Relaxed structures: Sr8RuIrO12

In Sr8RuIrO12, every Ir atom was replaced by Ti, Nb, Rh or Pt. Each began in the structure of Sr8RuIrO12, and the atoms and the lattice relaxed within its symmetry.

Sr8RuIrO12 (R-3), spin-polarized, relaxed in PBEsol (VASP):
{"group": "R-3", "cell": {"a": 9.679, "c": 11.829}, "sites": [["Ir", "3b", 0, 0, 0.5], ["O", "18f", 0.0236, 0.1861, 0.3991], ["O", "18f", 0.0278, 0.8459, 0.9022], ["Ru", "3a", 0, 0, 0], ["Sr", "6c", 0, 0, 0.2517], ["Sr", "18f", 0.0035, 0.368, 0.2503]]}

Sr8TiRuO12 (R-3), spin-polarized, relaxed in PBEsol (VASP):
{"group": "R-3", "cell": {"a": 9.693, "c": 11.798}, "sites": [["O", "18f", 0.0246, 0.1789, 0.4014], ["O", "18f", 0.0267, 0.8417, 0.9026], ["Ru", "3a", 0, 0, 0], ["Sr", "6c", 0, 0, 0.246], ["Sr", "18f", 0.0019, 0.3651, 0.2509], ["Ti", "3b", 0, 0, 0.5]]}

Sr8NbRuO12 (R-3), spin-polarized, relaxed in PBEsol (VASP):
{"group": "R-3", "cell": {"a": 9.744, "c": 11.871}, "sites": [["Nb", "3b", 0, 0, 0.5], ["O", "18f", 0.0224, 0.8355, 0.8995], ["O", "18f", 0.0293, 0.1801, 0.4013], ["Ru", "3a", 0, 0, 0], ["Sr", "6c", 0, 0, 0.2414], ["Sr", "18f", 0.0088, 0.6412, 0.7492]]}

Sr8RuRhO12 (R-3), spin-polarized, relaxed in PBEsol (VASP):
{"group": "R-3", "cell": {"a": 9.662, "c": 11.842}, "sites": [["O", "18f", 0.0225, 0.1866, 0.3988], ["O", "18f", 0.0289, 0.8485, 0.9025], ["Rh", "3b", 0, 0, 0.5], ["Ru", "3a", 0, 0, 0], ["Sr", "6c", 0, 0, 0.2543], ["Sr", "18f", 0.0068, 0.3709, 0.2501]]}

Sr8RuPtO12 (R-3), spin-polarized, relaxed in PBEsol (VASP):
{"group": "R-3", "cell": {"a": 9.707, "c": 11.788}, "sites": [["O", "18f", 0.0258, 0.185, 0.3995], ["O", "18f", 0.0278, 0.8429, 0.9022], ["Pt", "3b", 0, 0, 0.5], ["Ru", "3a", 0, 0, 0], ["Sr", "6c", 0, 0, 0.2474], ["Sr", "18f", 0.0009, 0.3661, 0.2501]]}
